Relaxed structures: Sn3S2Se4

In Sn3S2Se4, every Sn atom was replaced by Ti or Ge. Each began in the structure of Sn3S2Se4, and the atoms and the lattice relaxed within its symmetry.

Ge3S2Se4 (P3m1), relaxed in PBE+D3(BJ) (VASP):
{"group": "P3m1", "cell": {"a": 3.535, "c": 17.712}, "sites": [["Ge", "1b", "1/3", "2/3", 0.0018], ["Ge", "1b", "1/3", "2/3", 0.33], ["Ge", "1b", "1/3", "2/3", 0.6735], ["S", "1a", 0, 0, 0.0797], ["S", "1a", 0, 0, 0.751], ["Se", "1a", 0, 0, 0.4172], ["Se", "1c", "2/3", "1/3", 0.2433], ["Se", "1c", "2/3", "1/3", 0.5874], ["Se", "1c", "2/3", "1/3", 0.9162]]}

Ge3S2Se4 (P3m1), held on the lattice of Sn3S2Se4, relaxed in PBE+D3(BJ) (VASP):
{"group": "P3m1", "cell": {"a": 3.783, "c": 17.822}, "sites": [["Ge", "1b", "1/3", "2/3", 0.0316], ["Ge", "1b", "1/3", "2/3", 0.309], ["Ge", "1b", "1/3", "2/3", 0.6638], ["S", "1a", 0, 0, 0.1076], ["S", "1a", 0, 0, 0.7382], ["Se", "1a", 0, 0, 0.3909], ["Se", "1c", "2/3", "1/3", 0.226], ["Se", "1c", "2/3", "1/3", 0.5818], ["Se", "1c", "2/3", "1/3", 0.9511]]}
